Trigonal HfVSn3S10 from first principles

The starting structure is that of SnS2 (P-3m1), with 1/5 of the Sn replaced by Hf and 1/5 of the Sn replaced by V in one ordered arrangement.

How was it computed?
We optimised the atoms and lattice with plane-wave r2SCAN+D3(BJ) in VASP, keeping the symmetry. For comparison we relaxed it with rev-vdW-DF2 (VASP).

Computing times, on virtual CPUs of a shared Intel Xeon server
Method | k-points | One run
r2SCAN+D3(BJ) (VASP) | 10×10×1 | not given
r2SCAN+D3(BJ) (GPAW) | 10×10×1 | 28 min on 8 CPUs
rev-vdW-DF2 (VASP) | 10×10×1 | not given
HLE17 (VASP) | 10×10×1 | not given
PBE0-1/3 (VASP) | 6×6×1 | not given
HSE06+D3(BJ) (VASP) | 6×6×1 | not given
PBEsol+DMFT (w2dynamics) | 10×10×1 | not given
One run is the wall time to compute the 15-atom cell from scratch, at fixed geometry with those k-points, plus any analysis of its bands, orbitals and charges, which differs between methods. DMFT's k-points and times are for primitive cells, which can have fewer atoms, and one run covers its bands and all the iterations of its loop.

The formation energy's elemental references include the S8 molecule. The spins were started parallel, and another order may lie lower.

Where are the atoms?
The crystal is trigonal, P3m1 (No. 156), with a = 3.596 Å, c = 29.070 Å. Its sites are S 1b (1/3, 2/3, 0.0440), 1c (2/3, 1/3, 0.1418), 1b (1/3, 2/3, 0.2439), 1c (2/3, 1/3, 0.3475), 1b (1/3, 2/3, 0.4468), 1c (2/3, 1/3, 0.5505), 1b (1/3, 2/3, 0.6525), 1c (2/3, 1/3, 0.7571), 1b (1/3, 2/3, 0.8591), 1c (2/3, 1/3, 0.9569); V 1a (0, 0, 0.0004); Sn 1a (0, 0, 0.1929), 1a (0, 0, 0.6015), 1a (0, 0, 0.8081); Hf 1a (0, 0, 0.3971). Hf has 6 S at 2.53 Å; V has 6 S at 2.43 Å; Sn has 6 S at 2.55 Å.

What does the calculation predict?
Method | Formation energy (eV/atom) | Spin moment per atom (μB) | Volume per atom (Å³)
r2SCAN+D3(BJ) | −0.904 | 0.07 | 21.71
rev-vdW-DF2 | −0.811 | 0.07 | 21.66

It has no band gap in r2SCAN+D3(BJ). Dynamical mean-field theory (PBEsol+DMFT in w2dynamics; U = 4.9 eV and J = 0.64 eV on V d; a static U of 3 eV on S p) describes the paramagnet at 600 K. Such results depend on U and J, and some true Mott insulators stay metals. The paramagnet is a metal whose quasiparticles are damped, so its mass enhancement is rough. It has a mass enhancement of 2.0 and unscreened d moments of up to 1.0 μB.